Relaxed structures: In3TeSeS

In a sheet of In3TeSeS, every In atom was replaced by Al or Ga. Each began in the structure of In3TeSeS, and the atoms and the in-plane lattice relaxed within its symmetry.

A sheet of In3TeSeS, relaxed in r2SCAN (VASP):
12
Lattice="10.7587 -0.0023 0 -0.7769 4.0165 0 0 0 18.759" pbc="T T F"
Te 0.136 0.026 6.467
Se 6.959 1.346 6.761
S 3.247 2.712 6.85
In 2.532 0.49 7.909
In 9.287 1.796 7.969
In 5.453 3.138 8.015
In 2.483 0.48 10.707
In 9.376 1.814 10.77
In 5.4 3.128 10.805
S 3.124 2.688 11.836
Se 0.201 0.039 11.966
Te 7.013 1.357 12.291

A sheet of In3TeSeS, relaxed in LDA (VASP):
12
Lattice="10.5441 -0.0021 0 -0.7614 3.9361 0 0 0 18.759" pbc="T T F"
Te 0.13 0.025 6.497
Se 6.826 1.32 6.769
S 3.18 2.657 6.857
In 2.481 0.48 7.939
In 9.102 1.761 8.005
In 5.345 3.076 8.034
In 2.435 0.471 10.682
In 9.189 1.777 10.746
In 5.291 3.065 10.769
S 3.062 2.634 11.829
Se 0.197 0.038 11.957
Te 6.872 1.329 12.262

A sheet of Al3TeSeS, relaxed in r2SCAN (VASP):
12
Lattice="10.0292 -0.0034 0 -0.7247 3.7466 0 0 0 18.3952" pbc="T T F"
Te 0.141 0.027 6.528
Se 6.471 1.252 6.817
S 3.03 2.529 6.897
Al 2.412 0.466 7.854
Al 8.633 1.67 7.9
Al 5.054 2.921 7.932
Al 2.342 0.453 10.43
Al 8.759 1.694 10.474
Al 4.988 2.908 10.505
S 2.903 2.505 11.434
Se 0.206 0.04 11.538
Te 6.526 1.262 11.875

A sheet of Al3TeSeS, relaxed in LDA (VASP):
12
Lattice="9.8758 -0.0047 0 -0.7141 3.6919 0 0 0 18.3952" pbc="T T F"
Te 0.138 0.027 6.524
Se 6.375 1.233 6.791
S 2.98 2.491 6.872
Al 2.377 0.46 7.863
Al 8.5 1.644 7.916
Al 4.979 2.878 7.933
Al 2.311 0.447 10.424
Al 8.62 1.667 10.47
Al 4.913 2.865 10.489
S 2.859 2.468 11.457
Se 0.202 0.039 11.559
Te 6.423 1.242 11.884

A sheet of Ga3TeSeS, relaxed in r2SCAN (VASP):
12
Lattice="10.0526 -0.0046 0 -0.7269 3.7577 0 0 0 18.2363" pbc="T T F"
Te 0.13 0.025 6.519
Se 6.493 1.256 6.788
S 3.04 2.537 6.86
Ga 2.393 0.463 7.837
Ga 8.663 1.676 7.888
Ga 5.077 2.931 7.929
Ga 2.336 0.452 10.277
Ga 8.769 1.696 10.327
Ga 5.02 2.92 10.362
S 2.92 2.514 11.311
Se 0.201 0.039 11.415
Te 6.54 1.265 11.723

A sheet of Ga3TeSeS, relaxed in LDA (VASP):
12
Lattice="9.8855 -0.0038 0 -0.7145 3.6938 0 0 0 18.2363" pbc="T T F"
Te 0.126 0.024 6.536
Se 6.391 1.236 6.792
S 2.988 2.494 6.863
Ga 2.353 0.455 7.854
Ga 8.521 1.648 7.914
Ga 4.995 2.882 7.939
Ga 2.298 0.444 10.26
Ga 8.622 1.668 10.315
Ga 4.936 2.871 10.337
S 2.871 2.471 11.306
Se 0.197 0.038 11.412
Te 6.43 1.244 11.707
